Computed properties of Sr2RuO2S2 (I4/mmm)

This crystal was modelled from Sr2IrO2S2 (I4/mmm; itself made from Sr2IrO4 by substitution) by replacing Ir by Ru.

PBEsol: plane-wave DFT (Quantum ESPRESSO), gave the structure
MACE-MPA-0: machine-learned potential, relaxed for itself
PBE: plane-wave DFT (VASP), at the PBEsol geometry

Computing times, on virtual CPUs of a shared server
Method | k-points | One run
PBEsol (Quantum ESPRESSO) | 9×9×9 | 2.2 min on 8 CPUs
PBE (VASP) | 9×9×9 | not given
MACE-MPA-0 | n/a | under 1 s on 1 CPU
One run is the wall time to compute the 7-atom cell from scratch, at fixed geometry with those k-points, plus any analysis of its bands, orbitals and charges, which differs between methods.

The density of states is a broadened average over interpolated bands, and can be 20% or more from the value at the Fermi level itself. The formation energy's elemental references include the S8 molecule. The spins were started parallel, and another order may lie lower.

The crystal is tetragonal (I4/mmm). Its primitive cell in extended XYZ format, in Å:
7
Lattice="-4.0252 0 0 0 4.0252 0 2.0126 -2.0126 -7.3217" pbc="T T T"
O -2.013 0 0
O 0 2.013 0
S 0 0 -2.424
S -2.013 2.013 -4.898
Sr 0 0 -5.468
Sr -2.013 2.013 -1.853
Ru 0 0 0

At 0 K, MACE-MPA-0 finds it unstable, with imaginary vibration in a supercell of 28 atoms (down to 124i cm⁻¹).

Property | Method and value
Formation energy (eV/atom) | PBEsol gives −1.732, MACE-MPA-0 gives −1.681
Spin moment per atom (μB) | PBEsol gives 0.25, PBE gives 0.27
Volume per atom (Å³) | PBEsol gives 16.95, MACE-MPA-0 gives 18.29
Bulk modulus (GPa) | MACE-MPA-0 gives 86
Density of states at E_F (states/eV per atom) | PBEsol gives 0.53, PBE gives 0.47

It has no band gap in PBEsol.